Computed properties of In5AlAsP5 (R3)

In5AlAsP5 was built from In5AlAs6 (R3; itself made from InAs by substitution) by replacing 83.3% of the As by P in an ordered pattern.

The geometry is from HSE06 (VASP, 450 eV cutoff) under symmetry constraints. Values from r2SCAN (VASP) and the machine-learned potential PET-OMAD-S follow a separate relaxation.

Computing times, on virtual CPUs of a shared Intel Xeon server
Method | k-points | One run
HSE06 (VASP) | 2×2×2 | 6.3 min on 4 CPUs
r2SCAN (VASP) | 4×4×4 | 3.4 min on 2 CPUs
PET-OMAD-S | n/a | under 1 s on 1 CPU
One run is the wall time to compute the 12-atom cell from scratch, at fixed geometry with those k-points, plus any analysis of its bands, orbitals and charges, which differs between methods. Semilocal runs correct the energies, forces and stresses of HSE06 (VASP) for a coarse k-mesh, and a single run's time leaves them out.

The formation energy's elemental references include orthorhombic P. The HSE06 k-mesh is coarse, which can put its gap about 0.05 eV off.

Method | Band gap (eV) | Formation energy (eV/atom) | Volume per atom (Å³) | Bulk modulus (GPa)
HSE06 | 1.65 | −0.383 | 25.12 | n/a
r2SCAN | 1.28 | −0.420 | 25.18 | n/a
PET-OMAD-S | n/a | −0.249 | 24.94 | 65

In HSE06 the gap is direct; the valence edge is mainly P p and As p; the conduction edge is mainly P s and In s. PBEsol in the program GPAW disagrees on the band gap, giving 0.81 eV. The tight-binding model GFN1-xTB has no result, as it failed a test of convergence.

At 0 K, PET-OMAD-S finds no imaginary vibration at the zone centre.

The crystal is trigonal (R3). Its primitive cell in fractional coordinates:
a, b, c = 7.953, 7.953, 7.953 Å; α, β, γ = 53.48°, 53.48°, 53.48°
Al 0.664 0.664 0.664
P 0.3091 0.9432 0.6281
P 0.1267 0.1267 0.1267
P 0.6281 0.3091 0.9432
P 0.457 0.457 0.457
P 0.9432 0.6281 0.3091
As 0.7857 0.7857 0.7857
In 0.1736 0.8316 0.4985
In 0.0012 0.0012 0.0012
In 0.4985 0.1736 0.8316
In 0.3323 0.3323 0.3323
In 0.8316 0.4985 0.1736